Relaxed structures: Cs2NaTiF6

Films of Cs2NaTiF6 with (110) faces were cut to different thicknesses. Each has the bulk's composition, and bare surfaces. The in-plane lattice was held at the bulk's, and all atoms relaxed.

The (110) surface of Cs2NaTiF6 (Fm-3m), 6.2 Å film, spin-polarized, relaxed in r2SCAN:
20
Lattice="6.1919 0 0 0 8.7567 0 0 0 18.8892" pbc="T T F"
F 1.7 0 6.657
F 4.492 0 6.657
Cs 0 2.096 7.733
Cs 0 6.661 7.733
Ti 3.096 0 7.952
F 3.096 2.063 8.044
F 3.096 6.694 8.044
Na 3.096 4.378 8.196
F 1.342 4.378 9.432
F 4.85 4.378 9.432
F 1.754 0 9.457
F 4.438 0 9.457
Na 0 0 10.693
F 0 2.315 10.845
F 0 6.441 10.845
Ti 0 4.378 10.937
Cs 3.096 2.282 11.156
Cs 3.096 6.474 11.156
F 1.396 4.378 12.232
F 4.796 4.378 12.232

The (110) surface of Cs2NaTiF6 (Fm-3m), 6.2 Å film, spin-polarized, relaxed in PBEsol:
20
Lattice="6.1698 0 0 0 8.7255 0 0 0 18.8892" pbc="T T F"
F 1.673 0 6.692
F 4.496 0 6.692
Cs 0 2.069 7.779
Cs 0 6.656 7.779
Ti 3.085 0 7.961
F 3.085 2.051 8.033
F 3.085 6.674 8.033
Na 3.085 4.363 8.165
F 1.337 4.363 9.422
F 4.833 4.363 9.422
F 1.748 0 9.467
F 4.422 0 9.467
Na 0 0 10.724
F 0 2.312 10.856
Ti 0 4.363 10.929
F 0 6.414 10.856
Cs 3.085 2.294 11.11
Cs 3.085 6.432 11.11
F 1.412 4.363 12.197
F 4.758 4.363 12.197

The (110) surface of Cs2NaTiF6 (Fm-3m), 9.3 Å film, spin-polarized, relaxed in r2SCAN:
30
Lattice="6.1919 0 0 0 8.7567 0 0 0 21.9741" pbc="T T F"
F 1.63 0 6.684
F 4.562 0 6.684
Cs 0 2.11 7.766
Cs 0 6.647 7.766
Ti 3.096 0 7.88
F 3.096 2.073 7.922
F 3.096 6.684 7.922
Na 3.096 4.378 8.209
F 1.668 0 9.342
F 4.524 0 9.342
F 1.378 4.378 9.525
F 4.813 4.378 9.525
Na 0 0 10.987
Cs 3.096 2.126 10.987
F 0 2.444 10.987
Ti 0 4.378 10.987
F 0 6.312 10.987
Cs 3.096 6.63 10.987
F 1.378 4.378 12.449
F 4.813 4.378 12.449
F 1.668 0 12.632
F 4.524 0 12.632
Na 3.096 4.378 13.765
Ti 3.096 0 14.095
F 3.096 2.073 14.053
F 3.096 6.684 14.053
Cs 0 2.11 14.208
Cs 0 6.647 14.208
F 1.63 0 15.29
F 4.562 0 15.29

The (110) surface of Cs2NaTiF6 (Fm-3m), 9.3 Å film, spin-polarized, relaxed in PBEsol:
30
Lattice="6.1698 0 0 0 8.7255 0 0 0 21.9741" pbc="T T F"
F 1.628 0 6.697
F 4.542 0 6.697
Cs 0 2.083 7.83
Cs 0 6.643 7.83
Ti 3.085 0 7.886
F 3.085 2.044 7.924
F 3.085 6.681 7.924
Na 3.085 4.363 8.195
F 1.68 0 9.345
F 4.49 0 9.345
F 1.368 4.363 9.5
F 4.802 4.363 9.5
Na 0 0 10.987
Cs 3.085 2.14 10.987
F 0 2.406 10.987
Ti 0 4.363 10.987
F 0 6.319 10.987
Cs 3.085 6.585 10.987
F 1.368 4.363 12.474
F 4.802 4.363 12.474
F 1.68 0 12.629
F 4.49 0 12.629
Na 3.085 4.363 13.779
Ti 3.085 0 14.089
F 3.085 2.044 14.05
Cs 0 2.083 14.144
Cs 0 6.643 14.144
F 3.085 6.681 14.05
F 1.628 0 15.277
F 4.542 0 15.277

The (110) surface of Cs2NaTiF6 (Fm-3m), 12.3 Å film, spin-polarized, relaxed in r2SCAN:
40
Lattice="6.1919 0 0 0 8.7567 0 0 0 25.059" pbc="T T F"
F 1.709 0 6.575
F 4.483 0 6.575
Cs 0 2.059 7.713
Cs 0 6.698 7.713
Ti 3.096 0 7.878
F 3.096 2.065 7.963
F 3.096 6.691 7.963
Na 3.096 4.378 8.184
F 1.697 0 9.354
F 4.495 0 9.354
F 1.374 4.378 9.479
F 4.818 4.378 9.479
F 0 2.44 10.931
Ti 0 4.378 10.941
F 0 6.317 10.931
Na 0 0 10.983
Cs 3.096 2.168 10.999
Cs 3.096 6.588 10.999
F 1.425 4.378 12.375
F 4.766 4.378 12.375
F 1.67 0 12.685
F 4.521 0 12.685
Ti 3.096 0 14.118
F 3.096 1.939 14.128
Cs 0 2.21 14.06
Na 3.096 4.378 14.076
Cs 0 6.547 14.06
F 3.096 6.818 14.128
F 1.722 0 15.58
F 4.47 0 15.58
F 1.399 4.378 15.705
F 4.793 4.378 15.705
Na 0 0 16.875
F 0 2.313 17.096
F 0 6.444 17.096
Ti 0 4.378 17.181
Cs 3.096 2.319 17.346
Cs 3.096 6.437 17.346
F 1.387 4.378 18.484
F 4.805 4.378 18.484

The (110) surface of Cs2NaTiF6 (Fm-3m), 12.3 Å film, spin-polarized, relaxed in PBEsol:
40
Lattice="6.1698 0 0 0 8.7255 0 0 0 25.059" pbc="T T F"
F 1.678 0 6.636
F 4.492 0 6.636
Cs 0 2.049 7.799
Cs 0 6.677 7.799
Ti 3.085 0 7.893
F 3.085 2.035 7.953
F 3.085 6.69 7.953
Na 3.085 4.363 8.18
F 1.696 0 9.351
F 4.474 0 9.351
F 1.365 4.363 9.466
F 4.805 4.363 9.466
F 0 2.406 10.929
Ti 0 4.363 10.941
F 0 6.32 10.929
Na 0 0 11.011
Cs 3.085 2.164 11.014
Cs 3.085 6.561 11.014
F 1.418 4.363 12.377
F 4.752 4.363 12.377
F 1.667 0 12.682
F 4.502 0 12.682
Cs 0 2.199 14.045
Na 3.085 4.363 14.048
Cs 0 6.527 14.045
Ti 3.085 0 14.118
F 3.085 1.957 14.13
F 3.085 6.768 14.13
F 1.72 0 15.593
F 4.45 0 15.593
F 1.389 4.363 15.708
F 4.781 4.363 15.708
Na 0 0 16.88
F 0 2.327 17.106
F 0 6.398 17.106
Ti 0 4.363 17.166
Cs 3.085 2.314 17.26
Cs 3.085 6.412 17.26
F 1.407 4.363 18.423
F 4.763 4.363 18.423
